Relaxed structures: GaAlNAs

One point defect at a time was put into GaAlNAs: Al vacancy; Ga vacancy; As vacancy. The perfect cell has 32 atoms. Its lattice was held, and the atoms relaxed.

GaAlNAs (P2221), relaxed in r2SCAN+D3(BJ)-ATM:
{"group": "P222_1", "cell": {"a": 5.011, "b": 5.025, "c": 5.05}, "sites": [["Al", "2d", 0.5, 0.3182, 0.75], ["As", "2a", 0.261, 0, 0], ["Ga", "2c", 0, 0.2971, 0.25], ["N", "2b", 0.2624, 0.5, 0.5]]}

A neutral Al vacancy in GaAlNAs (P2221), 32-atom cell, relaxed in r2SCAN (doubtful: the result may have an error that comes from the set-up or the analysis):
{"group": "C2", "cell": {"a": 14.273, "b": 10.08, "c": 10.059, "beta": 134.81}, "sites": [["Al", "2a", 0, 0.2861, 0], ["Al", "2a", 0, 0.7903, 0], ["Al", "2b", 0, 0.273, 0.5], ["Al", "4c", 0.2427, 0.4632, 0.7438], ["Al", "4c", 0.2486, 0.4623, 0.256], ["As", "4c", 0.0933, 0.6364, 0.6776], ["As", "4c", 0.1188, 0.6259, 0.2395], ["As", "4c", 0.1258, 0.1238, 0.241], ["As", "4c", 0.1335, 0.1183, 0.7636], ["Ga", "4c", 0.0016, 0.4753, 0.7431], ["Ga", "4c", 0.0139, 0.9711, 0.2707], ["Ga", "4c", 0.2393, 0.778, 0.9798], ["Ga", "4c", 0.2435, 0.2731, 0.4993], ["N", "4c", 0.1201, 0.3675, 0.5056], ["N", "4c", 0.1264, 0.3748, 0.0053], ["N", "4c", 0.1299, 0.8752, 0.0098], ["N", "4c", 0.1541, 0.8874, 0.5091]]}

A neutral Al vacancy in GaAlNAs (P2221), 32-atom cell, relaxed in PBEsol (doubtful: the result may have an error that comes from the set-up or the analysis):
{"group": "C2", "cell": {"a": 14.208, "b": 10.139, "c": 10.003, "beta": 134.75}, "sites": [["Al", "2a", 0, 0.0239, 0], ["Al", "2b", 0, 0.0393, 0.5], ["Al", "2b", 0, 0.5412, 0.5], ["Al", "4c", 0.2427, 0.2119, 0.2446], ["Al", "4c", 0.2494, 0.2104, 0.7568], ["As", "4c", 0.0952, 0.3892, 0.1768], ["As", "4c", 0.1185, 0.375, 0.7388], ["As", "4c", 0.1253, 0.8741, 0.739], ["As", "4c", 0.1337, 0.8685, 0.2634], ["Ga", "4c", 0.0042, 0.2257, 0.2443], ["Ga", "4c", 0.0118, 0.7193, 0.7669], ["Ga", "4c", 0.2393, 0.5277, 0.4794], ["Ga", "4c", 0.2432, 0.0233, 0.9994], ["N", "4c", 0.1199, 0.1182, 0.005], ["N", "4c", 0.1267, 0.1255, 0.5043], ["N", "4c", 0.129, 0.6253, 0.5075], ["N", "4c", 0.152, 0.6358, 0.0065]]}

A neutral Al vacancy in GaAlNAs (P2221), 32-atom cell, relaxed in r2SCAN+D3(BJ)-ATM (doubtful: the result may have an error that comes from the set-up or the analysis):
{"group": "C2", "cell": {"a": 14.228, "b": 10.05, "c": 10.022, "beta": 134.78}, "sites": [["Al", "2a", 0, 0.2865, 0], ["Al", "2a", 0, 0.7906, 0], ["Al", "2b", 0, 0.2729, 0.5], ["Al", "4c", 0.2426, 0.4634, 0.7438], ["Al", "4c", 0.249, 0.4621, 0.2562], ["As", "4c", 0.0931, 0.6372, 0.6771], ["As", "4c", 0.1188, 0.6257, 0.2392], ["As", "4c", 0.1256, 0.1237, 0.2407], ["As", "4c", 0.1337, 0.1184, 0.7639], ["Ga", "4c", 0.002, 0.4754, 0.7434], ["Ga", "4c", 0.0133, 0.9707, 0.27], ["Ga", "4c", 0.2391, 0.7779, 0.9793], ["Ga", "4c", 0.2435, 0.2731, 0.4993], ["N", "4c", 0.12, 0.3676, 0.5055], ["N", "4c", 0.1264, 0.3749, 0.005], ["N", "4c", 0.1298, 0.8754, 0.0094], ["N", "4c", 0.1533, 0.8867, 0.5087]]}

A neutral Ga vacancy in GaAlNAs (P2221), 32-atom cell, relaxed in r2SCAN (doubtful: the result may have an error that comes from the set-up or the analysis):
{"group": "C2", "cell": {"a": 14.273, "b": 10.08, "c": 10.059, "beta": 134.81}, "sites": [["Al", "4c", 0.0032, 0.7134, 0.7458], ["Al", "4c", 0.0076, 0.2116, 0.2568], ["Al", "4c", 0.2402, 0.0362, 0.98], ["Al", "4c", 0.243, 0.5328, 0.5009], ["As", "4c", 0.0844, 0.8882, 0.6761], ["As", "4c", 0.1207, 0.8739, 0.2522], ["As", "4c", 0.1256, 0.3761, 0.25], ["As", "4c", 0.1333, 0.3688, 0.7709], ["Ga", "2a", 0, 0.0248, 0], ["Ga", "2a", 0, 0.5295, 0], ["Ga", "2b", 0, 0.5145, 0.5], ["Ga", "4c", 0.2421, 0.7254, 0.7451], ["Ga", "4c", 0.2436, 0.2211, 0.731], ["N", "4c", 0.1189, 0.618, 0.4942], ["N", "4c", 0.1264, 0.1246, 0.9937], ["N", "4c", 0.1272, 0.6258, 0.9918], ["N", "4c", 0.148, 0.1375, 0.4913]]}

A neutral Ga vacancy in GaAlNAs (P2221), 32-atom cell, relaxed in PBEsol (doubtful: the result may have an error that comes from the set-up or the analysis):
{"group": "C2", "cell": {"a": 14.208, "b": 10.139, "c": 10.003, "beta": 134.75}, "sites": [["Al", "4c", 0.0042, 0.9624, 0.2465], ["Al", "4c", 0.0075, 0.4599, 0.757], ["Al", "4c", 0.2397, 0.2865, 0.479], ["Al", "4c", 0.2424, 0.7838, 0.0006], ["As", "4c", 0.0829, 0.1406, 0.1757], ["As", "4c", 0.1202, 0.1241, 0.7522], ["As", "4c", 0.1259, 0.6252, 0.7506], ["As", "4c", 0.1338, 0.6189, 0.2724], ["Ga", "2a", 0, 0.7645, 0], ["Ga", "2b", 0, 0.2769, 0.5], ["Ga", "2b", 0, 0.78, 0.5], ["Ga", "4c", 0.2411, 0.9751, 0.2461], ["Ga", "4c", 0.2455, 0.4698, 0.2347], ["N", "4c", 0.1183, 0.8685, 0.9948], ["N", "4c", 0.1267, 0.375, 0.4948], ["N", "4c", 0.1275, 0.8759, 0.4939], ["N", "4c", 0.148, 0.3866, 0.9935]]}

A neutral Ga vacancy in GaAlNAs (P2221), 32-atom cell, relaxed in r2SCAN+D3(BJ)-ATM (doubtful: the result may have an error that comes from the set-up or the analysis):
{"group": "C2", "cell": {"a": 14.228, "b": 10.05, "c": 10.022, "beta": 134.78}, "sites": [["Al", "4c", 0.0033, 0.7137, 0.7458], ["Al", "4c", 0.0075, 0.2114, 0.2571], ["Al", "4c", 0.24, 0.036, 0.9795], ["Al", "4c", 0.243, 0.5328, 0.5009], ["As", "4c", 0.0842, 0.889, 0.6758], ["As", "4c", 0.1207, 0.8738, 0.2519], ["As", "4c", 0.1255, 0.3759, 0.2499], ["As", "4c", 0.1335, 0.3688, 0.7713], ["Ga", "2a", 0, 0.0254, 0], ["Ga", "2a", 0, 0.5299, 0], ["Ga", "2b", 0, 0.5143, 0.5], ["Ga", "4c", 0.2419, 0.7254, 0.7453], ["Ga", "4c", 0.2438, 0.2206, 0.7318], ["N", "4c", 0.1188, 0.6182, 0.4943], ["N", "4c", 0.1265, 0.1247, 0.994], ["N", "4c", 0.1272, 0.6259, 0.9921], ["N", "4c", 0.1476, 0.1369, 0.4916]]}

A neutral As vacancy in GaAlNAs (P2221), 32-atom cell, relaxed in r2SCAN:
{"group": "C2", "cell": {"a": 14.288, "b": 10.059, "c": 10.08, "beta": 134.87}, "sites": [["Al", "4c", 0.0998, 0.2235, 0.9272], ["Al", "4c", 0.1233, 0.7518, 0.4598], ["Al", "4c", 0.1286, 0.7508, 0.9691], ["Al", "4c", 0.1344, 0.2558, 0.4831], ["As", "2a", 0, 0.6279, 0], ["As", "2b", 0, 0.126, 0.5], ["As", "2b", 0, 0.6297, 0.5], ["As", "4c", 0.2257, 0.895, 0.2335], ["As", "4c", 0.2279, 0.3471, 0.227], ["Ga", "4c", 0.0855, 0.0362, 0.2403], ["Ga", "4c", 0.126, 0.4991, 0.2795], ["Ga", "4c", 0.1281, 0.4983, 0.7786], ["Ga", "4c", 0.1338, 0.9872, 0.7736], ["N", "4c", 0.002, 0.3696, 0.2598], ["N", "4c", 0.009, 0.8646, 0.7523], ["N", "4c", 0.2429, 0.6368, 0.4846], ["N", "4c", 0.2488, 0.1266, 0.9914]]}

A neutral As vacancy in GaAlNAs (P2221), 32-atom cell, relaxed in PBEsol:
{"group": "C2", "cell": {"a": 14.305, "b": 10.003, "c": 10.091, "beta": 134.86}, "sites": [["Al", "4c", 0.1516, 0.7564, 0.7861], ["Al", "4c", 0.1603, 0.751, 0.2892], ["Al", "4c", 0.1645, 0.252, 0.7879], ["Al", "4c", 0.1721, 0.2228, 0.2711], ["As", "2a", 0, 0.6285, 0], ["As", "2b", 0, 0.1306, 0.5], ["As", "2b", 0, 0.6264, 0.5], ["As", "4c", 0.0007, 0.3455, 0.2279], ["As", "4c", 0.008, 0.8953, 0.7833], ["Ga", "4c", 0.1397, 0.487, 0.5052], ["Ga", "4c", 0.1508, 0.9981, 0.5225], ["Ga", "4c", 0.1539, 0.4987, 0.0281], ["Ga", "4c", 0.155, 0.0369, 0.0691], ["N", "4c", 0.2422, 0.6353, 0.9984], ["N", "4c", 0.2426, 0.8705, 0.7444], ["N", "4c", 0.2429, 0.6257, 0.4943], ["N", "4c", 0.2438, 0.3662, 0.7352]]}

A neutral As vacancy in GaAlNAs (P2221), 32-atom cell, relaxed in r2SCAN+D3(BJ)-ATM:
{"group": "C2", "cell": {"a": 14.248, "b": 10.022, "c": 10.05, "beta": 134.86}, "sites": [["Al", "4c", 0.0994, 0.2232, 0.9272], ["Al", "4c", 0.1235, 0.7519, 0.46], ["Al", "4c", 0.1286, 0.7509, 0.9691], ["Al", "4c", 0.1343, 0.2558, 0.4829], ["As", "2a", 0, 0.6278, 0], ["As", "2b", 0, 0.126, 0.5], ["As", "2b", 0, 0.6297, 0.5], ["As", "4c", 0.2256, 0.8952, 0.2335], ["As", "4c", 0.2275, 0.3469, 0.2266], ["Ga", "4c", 0.0855, 0.0364, 0.2402], ["Ga", "4c", 0.126, 0.499, 0.2798], ["Ga", "4c", 0.1282, 0.4982, 0.7789], ["Ga", "4c", 0.134, 0.9872, 0.7738], ["N", "4c", 0.0019, 0.3698, 0.2596], ["N", "4c", 0.0087, 0.865, 0.7522], ["N", "4c", 0.2433, 0.6364, 0.4852], ["N", "4c", 0.2488, 0.1265, 0.9915]]}
